Orthorhombic Fe2CoNi4 from first principles

This crystal was derived from Fe2PtNi4 (Imm2; itself made from Ni by substitution) by replacing Pt by Co.

How was it computed?
The geometry is from PBEsol (420 eV cutoff) under symmetry constraints. Single-point runs followed with the hybrid HSE06. Values from the machine-learned potential PET-OMat-S follow a separate relaxation.

Computing times, on virtual CPUs of a shared AMD EPYC server
Method | k-points | One run
PBEsol | 14×14×14 | 3.8 min on 2 CPUs
r2SCAN | 14×14×14 | 3.2 min on 2 CPUs
HISS | 11×11×11 | 3.7 min on 16 CPUs
HSE06 | 11×11×11 | 3.6 min on 16 CPUs
PET-OMat-S | n/a | under 1 s on 1 CPU
One run is the wall time to compute the 7-atom cell from scratch, at fixed geometry with those k-points, plus any analysis of its bands, orbitals and charges, which differs between methods.

HSE06 tends to make a metal's bands too wide and its moments too large, so a GGA is often nearer to measurement. The density of states is a broadened average over interpolated bands, and can be 20% or more from the value at the Fermi level itself. Bulk Fe2CoNi4 was computed with parallel spins. At its relaxed geometry under PBEsol, the lower of two antiparallel starts ends about 20 meV per magnetic atom higher, and no other order was tried.

What does the calculation predict?
Property | Method and value
Formation energy (eV/atom) | PBEsol gives −0.020, PET-OMat-S gives −0.024
Spin moment per atom (μB) | PBEsol gives 1.32, HSE06 gives 1.59
Volume per atom (Å³) | PBEsol gives 10.62, PET-OMat-S gives 11.05
Bulk modulus (GPa) | PET-OMat-S gives 175
Density of states at E_F (states/eV per atom) | PBEsol gives 0.96, HSE06 gives 0.32

It has no band gap in PBEsol, and the states at the Fermi level are mainly Ni d and Fe d. It has none in HISS or HSE06 either.

What is known of its stability?
At 0 K, PET-OMat-S finds no imaginary vibration in a supercell of 56 atoms.

Where are the atoms?
The crystal is orthorhombic (Imm2). Its primitive cell in extended XYZ format, in Å:
7
Lattice="-2.4527 0 0 0 3.4988 0 1.2263 -1.7494 -8.6653" pbc="T T T"
Fe -1.226 1.749 -3.688
Fe -1.226 1.749 -6.219
Ni 0 0 -0.009
Ni -1.226 1.749 -1.234
Ni 0 0 -4.953
Ni 0 0 -7.435
Co 0 0 -2.458